Relaxed structures: Sr2Pt3AuGa4

In Sr2Pt3AuGa4, one Ga atom in 12 (site 1 of 3) was replaced by Al or Ge. All runs used one cell of 30 atoms, in which the atoms and the lattice relaxed.

Sr2Pt3AuGa4 (C222), relaxed in r2SCAN (our DFT code):
{"group": "C222", "cell": {"a": 6.318, "b": 6.446, "c": 9.93}, "sites": [["Au", "2b", 0, 0.5, 0], ["Ga", "2c", 0, 0.5, 0.5], ["Ga", "2d", 0, 0, 0.5], ["Ga", "4k", 0.25, 0.25, 0.1256], ["Pt", "2a", 0, 0, 0], ["Pt", "4k", 0.25, 0.25, 0.377], ["Sr", "4k", 0.25, 0.25, 0.7517]]}

Sr2Pt3AuGa4 (C222), relaxed in PBEsol (our DFT code):
{"group": "C222", "cell": {"a": 6.265, "b": 6.38, "c": 9.929}, "sites": [["Au", "2b", 0, 0.5, 0], ["Ga", "2c", 0, 0.5, 0.5], ["Ga", "2d", 0, 0, 0.5], ["Ga", "4k", 0.25, 0.25, 0.1265], ["Pt", "2a", 0, 0, 0], ["Pt", "4k", 0.25, 0.25, 0.3765], ["Sr", "4k", 0.25, 0.25, 0.7517]]}

Sr2Pt3AuGa4 (C222), relaxed in BEEF-vdW (VASP):
{"group": "C222", "cell": {"a": 6.45, "b": 6.564, "c": 10.058}, "sites": [["Au", "2b", 0, 0.5, 0], ["Ga", "2c", 0, 0.5, 0.5], ["Ga", "2d", 0, 0, 0.5], ["Ga", "4k", 0.25, 0.25, 0.1255], ["Pt", "2a", 0, 0, 0], ["Pt", "4k", 0.25, 0.25, 0.377], ["Sr", "4k", 0.25, 0.25, 0.7522]]}

Sr2Pt3AuGa4 (C222), relaxed in r2SCAN+SOC (our DFT code):
{"group": "C222", "cell": {"a": 6.284, "b": 6.409, "c": 9.993}, "sites": [["Au", "2b", 0, 0.5, 0], ["Ga", "2c", 0, 0.5, 0.5], ["Ga", "2d", 0, 0, 0.5], ["Ga", "4k", 0.25, 0.25, 0.1264], ["Pt", "2a", 0, 0, 0], ["Pt", "4k", 0.25, 0.25, 0.3763], ["Sr", "4k", 0.25, 0.25, 0.7511]]}

Sr2Pt3AuGa4 (C222), relaxed in HSE06 (our DFT code):
{"group": "C222", "cell": {"a": 6.358, "b": 6.505, "c": 9.862}, "sites": [["Au", "2b", 0, 0.5, 0], ["Ga", "2c", 0, 0.5, 0.5], ["Ga", "2d", 0, 0, 0.5], ["Ga", "4k", 0.25, 0.25, 0.1249], ["Pt", "2a", 0, 0, 0], ["Pt", "4k", 0.25, 0.25, 0.3782], ["Sr", "4k", 0.25, 0.25, 0.752]]}

Al substituting for Ga (site 1 of 3) in Sr2Pt3AuGa4 (C222), 1 in 12, relaxed in r2SCAN (our DFT code):
{"group": "C222", "cell": {"a": 6.303, "b": 19.294, "c": 9.972}, "sites": [["Al", "2c", 0, 0.5, 0.5], ["Au", "2b", 0, 0.5, 0], ["Au", "4g", 0, 0.1685, 0], ["Ga", "2d", 0, 0, 0.5], ["Ga", "4h", 0, 0.1652, 0.5], ["Ga", "4h", 0, 0.3354, 0.5], ["Ga", "4k", 0.25, 0.25, 0.8702], ["Ga", "8l", 0.2495, 0.4158, 0.124], ["Pt", "2a", 0, 0, 0], ["Pt", "4g", 0, 0.3315, 0], ["Pt", "4k", 0.25, 0.25, 0.6198], ["Pt", "8l", 0.2475, 0.4182, 0.3753], ["Sr", "4k", 0.25, 0.25, 0.2508], ["Sr", "8l", 0.2484, 0.0834, 0.754]]}

Al substituting for Ga (site 1 of 3) in Sr2Pt3AuGa4 (C222), 1 in 12, relaxed in PBEsol (our DFT code):
{"group": "C222", "cell": {"a": 6.22, "b": 19.136, "c": 9.998}, "sites": [["Al", "2c", 0, 0.5, 0.5], ["Au", "2b", 0, 0.5, 0], ["Au", "4g", 0, 0.1694, 0], ["Ga", "2d", 0, 0, 0.5], ["Ga", "4h", 0, 0.1645, 0.5], ["Ga", "4h", 0, 0.3359, 0.5], ["Ga", "4k", 0.25, 0.25, 0.867], ["Ga", "8l", 0.2495, 0.4153, 0.1242], ["Pt", "2a", 0, 0, 0], ["Pt", "4g", 0, 0.3306, 0], ["Pt", "4k", 0.25, 0.25, 0.6188], ["Pt", "8l", 0.2478, 0.4185, 0.3736], ["Sr", "4k", 0.25, 0.25, 0.2521], ["Sr", "8l", 0.2486, 0.0832, 0.7544]]}

Al substituting for Ga (site 1 of 3) in Sr2Pt3AuGa4 (C222), 1 in 12, relaxed in BEEF-vdW (VASP):
{"group": "C222", "cell": {"a": 6.437, "b": 19.622, "c": 10.098}, "sites": [["Al", "2c", 0, 0.5, 0.5], ["Au", "2b", 0, 0.5, 0], ["Au", "4g", 0, 0.1677, 0], ["Ga", "2d", 0, 0, 0.5], ["Ga", "4h", 0, 0.1653, 0.5], ["Ga", "4h", 0, 0.3349, 0.5], ["Ga", "4k", 0.25, 0.25, 0.8716], ["Ga", "8l", 0.2495, 0.4161, 0.125], ["Pt", "2a", 0, 0, 0], ["Pt", "4g", 0, 0.3322, 0], ["Pt", "4k", 0.25, 0.25, 0.6209], ["Pt", "8l", 0.2457, 0.4187, 0.3763], ["Sr", "4k", 0.25, 0.25, 0.2495], ["Sr", "8l", 0.249, 0.0833, 0.7539]]}

Al substituting for Ga (site 1 of 3) in Sr2Pt3AuGa4 (C222), 1 in 12, relaxed in r2SCAN+SOC (our DFT code):
{"group": "C222", "cell": {"a": 6.246, "b": 19.182, "c": 10.066}, "sites": [["Al", "2c", 0, 0.5, 0.5], ["Au", "2b", 0, 0.5, 0], ["Au", "4g", 0, 0.1694, 0], ["Ga", "2d", 0, 0, 0.5], ["Ga", "4h", 0, 0.1645, 0.5], ["Ga", "4h", 0, 0.3361, 0.5], ["Ga", "4k", 0.25, 0.25, 0.8672], ["Ga", "8l", 0.2495, 0.4153, 0.1242], ["Pt", "2a", 0, 0, 0], ["Pt", "4g", 0, 0.3306, 0], ["Pt", "4k", 0.25, 0.25, 0.6191], ["Pt", "8l", 0.2476, 0.4185, 0.3736], ["Sr", "4k", 0.25, 0.25, 0.2528], ["Sr", "8l", 0.2484, 0.0832, 0.7538]]}

Al substituting for Ga (site 1 of 3) in Sr2Pt3AuGa4 (C222), 1 in 12, relaxed in HSE06 (our DFT code):
{"group": "C222", "cell": {"a": 6.352, "b": 19.464, "c": 9.89}, "sites": [["Al", "2c", 0, 0.5, 0.5], ["Au", "2b", 0, 0.5, 0], ["Au", "4g", 0, 0.1678, 0], ["Ga", "2d", 0, 0, 0.5], ["Ga", "4h", 0, 0.1656, 0.5], ["Ga", "4h", 0, 0.3348, 0.5], ["Ga", "4k", 0.25, 0.25, 0.872], ["Ga", "8l", 0.2493, 0.4161, 0.1239], ["Pt", "2a", 0, 0, 0], ["Pt", "4g", 0, 0.3318, 0], ["Pt", "4k", 0.25, 0.25, 0.6194], ["Pt", "8l", 0.2471, 0.4181, 0.3773], ["Sr", "4k", 0.25, 0.25, 0.2496], ["Sr", "8l", 0.2486, 0.0833, 0.7537]]}

Ge substituting for Ga (site 1 of 3) in Sr2Pt3AuGa4 (C222), 1 in 12, relaxed in r2SCAN (our DFT code):
{"group": "C222", "cell": {"a": 6.342, "b": 19.262, "c": 9.923}, "sites": [["Au", "2b", 0, 0.5, 0], ["Au", "4g", 0, 0.1689, 0], ["Ga", "2d", 0, 0, 0.5], ["Ga", "4h", 0, 0.1643, 0.5], ["Ga", "4h", 0, 0.3336, 0.5], ["Ga", "4k", 0.25, 0.25, 0.8701], ["Ga", "8l", 0.2486, 0.0844, 0.1245], ["Ge", "2c", 0, 0.5, 0.5], ["Pt", "2a", 0, 0, 0], ["Pt", "4g", 0, 0.3321, 0], ["Pt", "4k", 0.25, 0.25, 0.6192], ["Pt", "8l", 0.2479, 0.4179, 0.3766], ["Sr", "4k", 0.25, 0.25, 0.2511], ["Sr", "8l", 0.2491, 0.4173, 0.7517]]}

Ge substituting for Ga (site 1 of 3) in Sr2Pt3AuGa4 (C222), 1 in 12, relaxed in PBEsol (our DFT code):
{"group": "C222", "cell": {"a": 6.284, "b": 19.109, "c": 9.911}, "sites": [["Au", "2a", 0, 0, 0], ["Au", "4g", 0, 0.3309, 0], ["Ga", "2c", 0, 0.5, 0.5], ["Ga", "4h", 0, 0.166, 0.5], ["Ga", "4h", 0, 0.3358, 0.5], ["Ga", "4k", 0.25, 0.25, 0.1314], ["Ga", "8l", 0.2488, 0.4155, 0.8751], ["Ge", "2d", 0, 0, 0.5], ["Pt", "2b", 0, 0.5, 0], ["Pt", "4g", 0, 0.1682, 0], ["Pt", "4k", 0.25, 0.25, 0.381], ["Pt", "8l", 0.2476, 0.0819, 0.6242], ["Sr", "4k", 0.25, 0.25, 0.7485], ["Sr", "8l", 0.2496, 0.0827, 0.248]]}

Ge substituting for Ga (site 1 of 3) in Sr2Pt3AuGa4 (C222), 1 in 12, relaxed in BEEF-vdW (VASP):
{"group": "C222", "cell": {"a": 6.472, "b": 19.643, "c": 10.045}, "sites": [["Au", "2b", 0, 0.5, 0], ["Au", "4g", 0, 0.1683, 0], ["Ga", "2d", 0, 0, 0.5], ["Ga", "4h", 0, 0.1646, 0.5], ["Ga", "4h", 0, 0.3335, 0.5], ["Ga", "4k", 0.25, 0.25, 0.8711], ["Ga", "8l", 0.2487, 0.0842, 0.1249], ["Ge", "2c", 0, 0.5, 0.5], ["Pt", "2a", 0, 0, 0], ["Pt", "4g", 0, 0.3325, 0], ["Pt", "4k", 0.25, 0.25, 0.6197], ["Pt", "8l", 0.2477, 0.4178, 0.377], ["Sr", "4k", 0.25, 0.25, 0.25], ["Sr", "8l", 0.2492, 0.4173, 0.752]]}

Ge substituting for Ga (site 1 of 3) in Sr2Pt3AuGa4 (C222), 1 in 12, relaxed in r2SCAN+SOC (our DFT code):
{"group": "C222", "cell": {"a": 6.292, "b": 19.218, "c": 9.978}, "sites": [["Au", "2b", 0, 0.5, 0], ["Au", "4g", 0, 0.1692, 0], ["Ga", "2d", 0, 0, 0.5], ["Ga", "4h", 0, 0.1643, 0.5], ["Ga", "4h", 0, 0.3337, 0.5], ["Ga", "4k", 0.25, 0.25, 0.869], ["Ga", "8l", 0.2485, 0.0845, 0.1249], ["Ge", "2c", 0, 0.5, 0.5], ["Pt", "2a", 0, 0, 0], ["Pt", "4g", 0, 0.3319, 0], ["Pt", "4k", 0.25, 0.25, 0.6196], ["Pt", "8l", 0.2478, 0.418, 0.3759], ["Sr", "4k", 0.25, 0.25, 0.252], ["Sr", "8l", 0.2493, 0.4172, 0.7514]]}

Ge substituting for Ga (site 1 of 3) in Sr2Pt3AuGa4 (C222), 1 in 12, relaxed in HSE06 (our DFT code):
{"group": "C222", "cell": {"a": 6.37, "b": 19.415, "c": 9.877}, "sites": [["Au", "2b", 0, 0.5, 0], ["Au", "4g", 0, 0.1701, 0], ["Ga", "2d", 0, 0, 0.5], ["Ga", "4h", 0, 0.163, 0.5], ["Ga", "4h", 0, 0.3349, 0.5], ["Ga", "4k", 0.25, 0.25, 0.8675], ["Ga", "8l", 0.2485, 0.085, 0.1227], ["Ge", "2c", 0, 0.5, 0.5], ["Pt", "2a", 0, 0, 0], ["Pt", "4g", 0, 0.3309, 0], ["Pt", "4k", 0.25, 0.25, 0.6153], ["Pt", "8l", 0.2473, 0.4186, 0.3763], ["Sr", "4k", 0.25, 0.25, 0.2522], ["Sr", "8l", 0.2491, 0.4177, 0.7524]]}
